Relaxed structures: In3GaPSb2As

A uniaxial stress strained In3GaPSb2As along [001]. Positive strain is tensile. Indices refer to the conventional cell of the ordered crystal (Pmm2). The atoms and the rest of the lattice relaxed, so that the only stress is the imposed one.

In3GaPSb2As (Pmm2), relaxed in PBE+D3 (SIESTA):
{"group": "Pmm2", "cell": {"a": 4.396, "b": 8.845, "c": 6.232}, "sites": [["As", "1a", 0, 0, 0.2732], ["Ga", "1c", 0.5, 0, 0.4906], ["In", "1d", 0.5, 0.5, 0.4708], ["In", "2g", 0, 0.2492, 0.0215], ["P", "1b", 0, 0.5, 0.2419], ["Sb", "2h", 0.5, 0.2436, 0.7402]]}

In3GaPSb2As (Pmm2), -1% uniaxial strain along [001], relaxed in PBEsol (VASP):
{"group": "Pmm2", "cell": {"a": 4.347, "b": 8.756, "c": 6.097}, "sites": [["As", "1a", 0, 0, 0.2744], ["Ga", "1c", 0.5, 0, 0.4896], ["In", "1d", 0.5, 0.5, 0.4703], ["In", "2g", 0, 0.249, 0.0225], ["P", "1b", 0, 0.5, 0.2416], ["Sb", "2h", 0.5, 0.2429, 0.7396]]}

In3GaPSb2As (Pmm2), -1% uniaxial strain along [001], relaxed in PBE+D3 (SIESTA):
{"group": "Pmm2", "cell": {"a": 4.412, "b": 8.876, "c": 6.17}, "sites": [["As", "1a", 0, 0, 0.2732], ["Ga", "1c", 0.5, 0, 0.4904], ["In", "1d", 0.5, 0.5, 0.4707], ["In", "2g", 0, 0.2493, 0.0217], ["P", "1b", 0, 0.5, 0.242], ["Sb", "2h", 0.5, 0.2435, 0.7401]]}

In3GaPSb2As (Pmm2), -2% uniaxial strain along [001], relaxed in PBEsol (VASP):
{"group": "Pmm2", "cell": {"a": 4.362, "b": 8.787, "c": 6.035}, "sites": [["As", "1a", 0, 0, 0.2745], ["Ga", "1c", 0.5, 0, 0.4893], ["In", "1d", 0.5, 0.5, 0.4702], ["In", "2g", 0, 0.2491, 0.0227], ["P", "1b", 0, 0.5, 0.2416], ["Sb", "2h", 0.5, 0.2428, 0.7395]]}

In3GaPSb2As (Pmm2), -2% uniaxial strain along [001], relaxed in PBE+D3 (SIESTA):
{"group": "Pmm2", "cell": {"a": 4.428, "b": 8.907, "c": 6.108}, "sites": [["As", "1a", 0, 0, 0.2734], ["Ga", "1c", 0.5, 0, 0.4901], ["In", "1d", 0.5, 0.5, 0.4705], ["In", "2g", 0, 0.2494, 0.0219], ["P", "1b", 0, 0.5, 0.242], ["Sb", "2h", 0.5, 0.2434, 0.7401]]}

In3GaPSb2As (Pmm2), -3% uniaxial strain along [001], relaxed in PBEsol (VASP):
{"group": "Pmm2", "cell": {"a": 4.382, "b": 8.815, "c": 5.974}, "sites": [["As", "1a", 0, 0, 0.2747], ["Ga", "1c", 0.5, 0, 0.4888], ["In", "1d", 0.5, 0.5, 0.47], ["In", "2g", 0, 0.2492, 0.0227], ["P", "1b", 0, 0.5, 0.2418], ["Sb", "2h", 0.5, 0.2427, 0.7396]]}

In3GaPSb2As (Pmm2), -3% uniaxial strain along [001], relaxed in r2SCAN (VASP):
{"group": "Pmm2", "cell": {"a": 4.401, "b": 8.836, "c": 6.008}, "sites": [["As", "1a", 0, 0, 0.2752], ["Ga", "1c", 0.5, 0, 0.4894], ["In", "1d", 0.5, 0.5, 0.47], ["In", "2g", 0, 0.2488, 0.0221], ["P", "1b", 0, 0.5, 0.2418], ["Sb", "2h", 0.5, 0.2426, 0.7397]]}

In3GaPSb2As (Pmm2), -3% uniaxial strain along [001], relaxed in PBE+D3 (SIESTA):
{"group": "Pmm2", "cell": {"a": 4.448, "b": 8.935, "c": 6.045}, "sites": [["As", "1a", 0, 0, 0.2737], ["Ga", "1c", 0.5, 0, 0.4898], ["In", "1d", 0.5, 0.5, 0.4702], ["In", "2g", 0, 0.2494, 0.0219], ["P", "1b", 0, 0.5, 0.2421], ["Sb", "2h", 0.5, 0.2434, 0.7402]]}

In3GaPSb2As (Pmm2), -3% uniaxial strain along [001], other dimensions held, relaxed in PBEsol (VASP):
{"group": "Pmm2", "cell": {"a": 4.331, "b": 8.725, "c": 5.974}, "sites": [["As", "1a", 0, 0, 0.275], ["Ga", "1c", 0.5, 0, 0.4886], ["In", "1d", 0.5, 0.5, 0.4701], ["In", "2g", 0, 0.2489, 0.0231], ["P", "1b", 0, 0.5, 0.2415], ["Sb", "2h", 0.5, 0.2427, 0.7393]]}

In3GaPSb2As (Pmm2), -3% uniaxial strain along [001], other dimensions held, relaxed in PBE+D3 (SIESTA):
{"group": "Pmm2", "cell": {"a": 4.396, "b": 8.845, "c": 6.045}, "sites": [["As", "1a", 0, 0, 0.274], ["Ga", "1c", 0.5, 0, 0.4897], ["In", "1d", 0.5, 0.5, 0.4702], ["In", "2g", 0, 0.2491, 0.0223], ["P", "1b", 0, 0.5, 0.2417], ["Sb", "2h", 0.5, 0.2433, 0.7399]]}
